Relaxed structures: TiMoPt2Ni2

Biaxial strain was applied to TiMoPt2Ni2 in the (001) plane. Positive strain is tensile. Indices refer to the conventional cell of the ordered crystal (C2/m). The atoms and the rest of the lattice relaxed, so that the only stress is the imposed one.

TiMoPt2Ni2 (C2/m), -1% biaxial strain in the (001) plane, relaxed in PBE (GPAW):
{"group": "C2/m", "cell": {"a": 8.702, "b": 2.733, "c": 7.673, "beta": 113.56}, "sites": [["Mo", "2a", 0, 0, 0], ["Ni", "4i", 0.1718, 0.5, 0.8489], ["Pt", "4i", 0.1638, 0.5, 0.3246], ["Ti", "2c", 0, 0, 0.5]]}

TiMoPt2Ni2 (C2/m), +1% biaxial strain in the (001) plane, relaxed in PBE (GPAW):
{"group": "C2/m", "cell": {"a": 8.878, "b": 2.788, "c": 7.501, "beta": 113.49}, "sites": [["Mo", "2a", 0, 0, 0], ["Ni", "4i", 0.1696, 0.5, 0.8475], ["Pt", "4i", 0.1638, 0.5, 0.3247], ["Ti", "2c", 0, 0, 0.5]]}

TiMoPt2Ni2 (C2/m), +2% biaxial strain in the (001) plane, relaxed in PBE (GPAW):
{"group": "C2/m", "cell": {"a": 8.966, "b": 2.816, "c": 7.414, "beta": 113.42}, "sites": [["Mo", "2a", 0, 0, 0], ["Ni", "4i", 0.1683, 0.5, 0.8468], ["Pt", "4i", 0.1638, 0.5, 0.3245], ["Ti", "2c", 0, 0, 0.5]]}

TiMoPt2Ni2 (C2/m), +2% biaxial strain in the (001) plane, other dimensions held, relaxed in PBE (GPAW):
{"group": "C2/m", "cell": {"a": 8.965, "b": 2.816, "c": 7.611, "beta": 113.96}, "sites": [["Mo", "2a", 0, 0, 0], ["Ni", "4i", 0.1701, 0.5, 0.8482], ["Pt", "4i", 0.163, 0.5, 0.3245], ["Ti", "2c", 0, 0, 0.5]]}
